Relaxed structures: MgAg

Hydrostatic pressure was applied to MgAg. The atoms and the lattice relaxed at each pressure.

MgAg (Pm-3m), relaxed in PBE+D4 (VASP):
{"group": "Pm-3m", "cell": {"a": 3.296}, "sites": [["Ag", "1a", 0, 0, 0], ["Mg", "1b", 0.5, 0.5, 0.5]]}

MgAg (Pm-3m), at 5 GPa, relaxed in PBE+D4 (VASP):
{"group": "Pm-3m", "cell": {"a": 3.229}, "sites": [["Ag", "1a", 0, 0, 0], ["Mg", "1b", 0.5, 0.5, 0.5]]}

MgAg (Pm-3m), at 10 GPa, relaxed in PBE+D4 (VASP):
{"group": "Pm-3m", "cell": {"a": 3.177}, "sites": [["Ag", "1a", 0, 0, 0], ["Mg", "1b", 0.5, 0.5, 0.5]]}

MgAg (Pm-3m), at 15 GPa, relaxed in PBEsol (our DFT code):
{"group": "Pm-3m", "cell": {"a": 3.127}, "sites": [["Ag", "1a", 0, 0, 0], ["Mg", "1b", 0.5, 0.5, 0.5]]}

MgAg (Pm-3m), at 15 GPa, relaxed in PBE+D4 (VASP):
{"group": "Pm-3m", "cell": {"a": 3.135}, "sites": [["Ag", "1a", 0, 0, 0], ["Mg", "1b", 0.5, 0.5, 0.5]]}

MgAg (Pm-3m), at 15 GPa, relaxed in r2SCAN (our DFT code):
{"group": "Pm-3m", "cell": {"a": 3.143}, "sites": [["Ag", "1a", 0, 0, 0], ["Mg", "1b", 0.5, 0.5, 0.5]]}
